Relaxed structures: FeTe2

The crystal structure of FeTe2 was changed from Pnnm to pyrite, octahedral (1T) or trigonal prismatic (2H). The composition was held, and the atoms and the lattice relaxed within each structure's symmetry.

FeTe2 (Pnnm), relaxed in rev-vdW-DF2 (VASP):
{"group": "Pnnm", "cell": {"a": 5.244, "b": 6.236, "c": 3.868}, "sites": [["Fe", "2a", 0, 0, 0], ["Te", "4g", 0.2272, 0.3606, 0]]}

FeTe2 (Pa-3), relaxed in rev-vdW-DF2 (VASP):
{"group": "Pa-3", "cell": {"a": 6.253}, "sites": [["Fe", "4a", 0, 0, 0], ["Te", "8c", 0.1321, 0.6321, 0.8679]]}

FeTe2 (P-3m1), spin-polarized, not the ground state, unstable to distortion according to a learned potential, relaxed in rev-vdW-DF2 (VASP):
{"group": "P-3m1", "cell": {"a": 3.71, "c": 5.743}, "sites": [["Fe", "1b", 0, 0, 0.5], ["Te", "2d", "1/3", "2/3", 0.2525]]}
